Relaxed structures: InVO4

The amount of Nb in InVO4 was varied, by putting it in place of one In atom (site 1 of 2) in cells of 48 and 24 atoms. In each cell the atoms and the lattice relaxed.

Nb substituting for In (site 1 of 2) in InVO4 (C2/m), 12.5% Nb, spin-polarized, relaxed in HSE06:
48
Lattice="-3.3281 -4.6953 -6.8024 -3.3278 4.6954 -6.8026 10.3103 0.0003 -0.0175" pbc="T T T"
O -5.266 -0.007 -13.312
V 0.642 0.063 -12.922
O 3.57 -1.471 -11.483
O 3.551 1.464 -11.473
O 0.91 -0.077 -11.267
In -5.152 0.006 -11.121
O -3.563 -1.393 -10.923
O -3.558 1.407 -10.928
V -2.395 2.327 -10.217
V 2.752 2.347 -10.195
O -1.231 -1.467 -9.55
O -1.231 1.4 -9.499
In 0.32 -0.012 -9.296
O 4.604 0.025 -9.124
O 1.91 -1.454 -8.949
O 1.952 1.49 -8.797
V 4.829 0.01 -7.473
O 0.446 0.057 -7.073
O 0.449 -3.272 -6.961
O 5.591 -1.386 -7.007
O 5.614 1.382 -7.012
O 0.482 3.106 -6.969
In -3.326 -2.956 -6.813
In 1.83 -1.729 -6.822
Nb 1.83 1.934 -6.822
In -3.325 2.967 -6.813
O 3.219 -3.266 -6.679
O 3.174 3.111 -6.676
O -1.926 -1.392 -6.633
O 3.214 0.058 -6.571
O -1.959 1.376 -6.636
V -1.169 0.008 -6.17
O 1.709 1.491 -4.846
O 1.749 -1.452 -4.694
O -0.945 0.028 -4.52
In 3.34 -0.012 -4.348
O 4.89 -1.467 -4.091
O 4.892 1.4 -4.147
V 0.908 2.347 -3.448
V 6.055 2.326 -3.427
O 7.224 -1.394 -2.721
O 7.216 1.406 -2.715
In 8.812 0.006 -2.523
O 2.749 -0.075 -2.377
O 0.091 -1.47 -2.16
O 0.107 1.465 -2.17
V 3.019 0.061 -0.721
O 8.926 -0.006 -0.332

Nb substituting for In (site 1 of 2) in InVO4 (C2/m), 12.5% Nb, spin-polarized, relaxed in HISS:
48
Lattice="-3.2976 -4.664 -6.7625 -3.2968 4.664 -6.7628 10.2486 0.0009 -0.0338" pbc="T T T"
O -5.214 -0.005 -13.235
V 0.664 0.064 -12.857
O 3.566 -1.46 -11.434
O 3.55 1.457 -11.427
O 0.928 -0.074 -11.206
In -5.103 0.006 -11.058
O -3.526 -1.388 -10.854
O -3.52 1.399 -10.857
V -2.364 2.315 -10.16
V 2.753 2.329 -10.153
O -1.21 -1.457 -9.497
O -1.207 1.393 -9.449
In 0.334 -0.013 -9.252
O 4.585 0.027 -9.09
O 1.911 -1.447 -8.904
O 1.951 1.48 -8.76
V 4.808 0.013 -7.449
O 5.568 -1.373 -6.987
O 0.457 0.06 -7.036
O 5.591 1.374 -6.993
O 0.451 -3.246 -6.919
O 0.485 3.076 -6.929
In -3.295 -2.935 -6.773
In 1.829 -1.724 -6.791
Nb 1.83 1.91 -6.79
In -3.294 2.948 -6.773
O 3.219 -3.238 -6.658
O 3.17 3.081 -6.652
O -1.902 -1.38 -6.589
O -1.937 1.366 -6.592
O 3.203 0.062 -6.545
V -1.149 0.01 -6.131
O 1.71 1.48 -4.819
O 1.747 -1.446 -4.677
O -0.925 0.03 -4.49
In 3.325 -0.013 -4.329
O 4.87 -1.456 -4.08
O 4.867 1.393 -4.134
V 0.908 2.328 -3.426
V 6.023 2.314 -3.421
O 7.187 -1.389 -2.725
O 7.178 1.397 -2.723
In 8.763 0.007 -2.522
O 2.731 -0.072 -2.375
O 0.108 1.458 -2.152
O 0.095 -1.46 -2.146
V 2.997 0.062 -0.723
O 8.875 -0.005 -0.346

Nb substituting for In (site 1 of 2) in InVO4 (C2/m), 25% Nb, spin-polarized, relaxed in HSE06:
24
Lattice="5.1708 -4.6639 -0.0264 5.1708 4.6639 -0.0264 -1.8562 0 6.8117" pbc="T T T"
Nb 5.171 -2.757 -0.026
In 5.171 2.979 -0.026
O 6.519 -1.574 0.133
O 6.539 1.408 0.102
O 1.373 0.057 0.276
V 7.326 0.077 0.682
O 5.02 -3.179 1.961
O 5.08 3.211 2.112
O 7.602 -0.017 2.348
In 1.508 -0.002 2.447
O 3.071 -1.451 2.735
O 3.081 1.388 2.665
V 4.243 -2.375 3.379
V 4.243 2.317 3.379
O 5.414 -1.451 4.023
O 5.404 1.388 4.093
In 6.977 -0.002 4.312
O 0.884 -0.017 4.411
O 3.406 3.211 4.647
O 3.466 -3.179 4.798
V 1.159 0.077 6.076
O 7.112 0.057 6.482
O 1.967 -1.574 6.626
O 1.947 1.408 6.657

Nb substituting for In (site 1 of 2) in InVO4 (C2/m), 25% Nb, spin-polarized, relaxed in PBEsol:
24
Lattice="5.1716 -4.6473 -0.0717 5.1716 4.6473 -0.0717 -1.9163 0 6.8044" pbc="T T T"
Nb 5.172 -2.789 -0.072
In 5.172 2.929 -0.072
O 6.518 -1.471 0.147
O 6.574 1.394 0.096
O 1.377 0.044 0.24
V 7.374 0.018 0.562
O 5.049 -3.191 1.9
O 5.067 3.206 2.052
O 7.649 0.06 2.228
In 1.503 -0.022 2.477
O 3.046 -1.458 2.622
O 3.051 1.395 2.576
V 4.213 -2.412 3.331
V 4.213 2.319 3.331
O 5.381 -1.458 4.039
O 5.376 1.395 4.085
In 6.924 -0.022 4.184
O 0.778 0.06 4.433
O 3.36 3.206 4.609
O 3.378 -3.191 4.761
V 1.053 0.018 6.099
O 7.05 0.044 6.421
O 1.909 -1.471 6.514
O 1.853 1.394 6.565

Nb substituting for In (site 1 of 2) in InVO4 (C2/m), 25% Nb, spin-polarized, relaxed in r2SCAN:
24
Lattice="5.1703 -4.6555 -0.0325 5.1703 4.6555 -0.0325 -1.864 0 6.8264" pbc="T T T"
Nb 5.17 -2.768 -0.033
In 5.17 2.961 -0.033
O 6.538 1.393 0.138
O 6.524 -1.534 0.176
O 1.375 0.05 0.255
V 7.343 0.046 0.677
O 5.038 -3.182 1.967
O 5.081 3.21 2.099
O 7.646 -0.005 2.345
In 1.508 -0.002 2.454
O 3.07 1.396 2.643
O 3.056 -1.445 2.702
V 4.238 -2.375 3.381
V 4.238 2.325 3.381
O 5.421 -1.445 4.059
O 5.406 1.396 4.118
In 6.969 -0.002 4.307
O 0.83 -0.005 4.417
O 3.395 3.21 4.662
O 3.439 -3.182 4.794
V 1.133 0.046 6.084
O 7.101 0.05 6.506
O 1.953 -1.534 6.585
O 1.938 1.393 6.624

Nb substituting for In (site 1 of 2) in InVO4 (C2/m), 25% Nb, spin-polarized, relaxed in HISS:
24
Lattice="5.1404 -4.6298 -0.0379 5.1404 4.6298 -0.0379 -1.8606 0 6.7865" pbc="T T T"
Nb 5.14 -2.745 -0.038
In 5.14 2.951 -0.038
O 6.485 -1.568 0.114
O 6.506 1.4 0.081
O 1.361 0.06 0.273
V 7.288 0.079 0.666
O 4.991 -3.156 1.941
O 5.046 3.185 2.087
O 7.563 -0.006 2.329
In 1.495 -0.005 2.436
O 3.049 -1.445 2.718
O 3.056 1.381 2.653
V 4.21 -2.365 3.355
V 4.21 2.306 3.355
O 5.372 -1.445 3.993
O 5.364 1.381 4.057
In 6.925 -0.005 4.275
O 0.857 -0.006 4.382
O 3.374 3.185 4.624
O 3.43 -3.156 4.77
V 1.132 0.079 6.044
O 7.06 0.06 6.437
O 1.935 -1.568 6.597
O 1.914 1.4 6.629
